Triclinic PtCu4Ni2 from first principles

This crystal was modelled from PtNi6 (R-3; itself made from Ni by substitution) by replacing 66.7% of the Ni by Cu in an ordered pattern.

r2SCAN: meta-GGA DFT (our DFT code), gave the structure
HSE06: hybrid DFT (our DFT code), at the r2SCAN geometry
PBEsol: plane-wave DFT (our DFT code), relaxed for itself
PET-OMat-S: machine-learned potential, relaxed for itself

Computing times, on virtual CPUs of a shared AMD EPYC server
Method | k-points | One run
r2SCAN (our DFT code) | 9×9×9 | 2.1 min on 2 CPUs
r2SCAN (VASP) | 9×9×9 | not given
PBEsol (our DFT code) | 9×9×9 | 2.7 min on 1 CPU
r2SCAN+rVV10 (our DFT code) | 9×9×9 | 63 s on 2 CPUs
HSE06 (our DFT code) | 7×7×7 | 66 s on 6 CPUs
PET-OMat-S | n/a | under 1 s on 1 CPU
PBEsol+DMFT (w2dynamics) | 8×8×8 | not given
One run is the wall time to compute the 7-atom cell from scratch, at fixed geometry with those k-points, plus any analysis of its bands, orbitals and charges, which differs between methods. DMFT's k-points and times are for primitive cells, which can have fewer atoms, and one run covers its bands and all the iterations of its loop.

The properties listed below are for a state with no moment on Ni. HSE06 tends to make a metal's bands too wide and its moments too large, so a GGA is often nearer to measurement. The density of states is a broadened average over interpolated bands, and can be 20% or more from the value at the Fermi level itself.

data_PtCu4Ni2
_symmetry_space_group_name_H-M 'P-1'
_symmetry_Int_Tables_number 2
_cell_length_a 4.41
_cell_length_b 4.422
_cell_length_c 4.425
_cell_angle_alpha 99.74
_cell_angle_beta 99.73
_cell_angle_gamma 99.05
loop_
_atom_site_label
_atom_site_fract_x
_atom_site_fract_y
_atom_site_fract_z
Cu1 0.2034 0.3499 0.9236
Cu2 0.352 0.9277 0.205
Ni1 0.07 0.7867 0.6384
Pt1 0.5 0.5 0.5

At 0 K, PET-OMat-S finds no imaginary vibration in a supercell of 56 atoms. Its r2SCAN energy of mixing from PtNi6 and PtCu6 in the R-3 structure is +37 meV/atom.

Property | Method and value
Formation energy (eV/atom) | r2SCAN gives −0.032, PBEsol gives −0.040, PET-OMat-S gives −0.048
Volume per atom (Å³) | r2SCAN gives 11.75, PBEsol gives 11.62, PET-OMat-S gives 12.08
Bulk modulus (GPa) | PET-OMat-S gives 173
Density of states within 0.4 eV of E_F (states/eV per atom) | r2SCAN gives 0.83, HSE06 gives 0.40, PBEsol gives 0.90

It has no band gap in r2SCAN. It has none in HSE06 either. Dynamical mean-field theory (PBEsol+DMFT in w2dynamics; U = 8.5 eV and J = 0.93 eV on Ni d) describes the paramagnet at 600 K. Such results depend on U and J. The paramagnet is a Fermi liquid. It has a mass enhancement of 1.7 and no large unscreened d moment.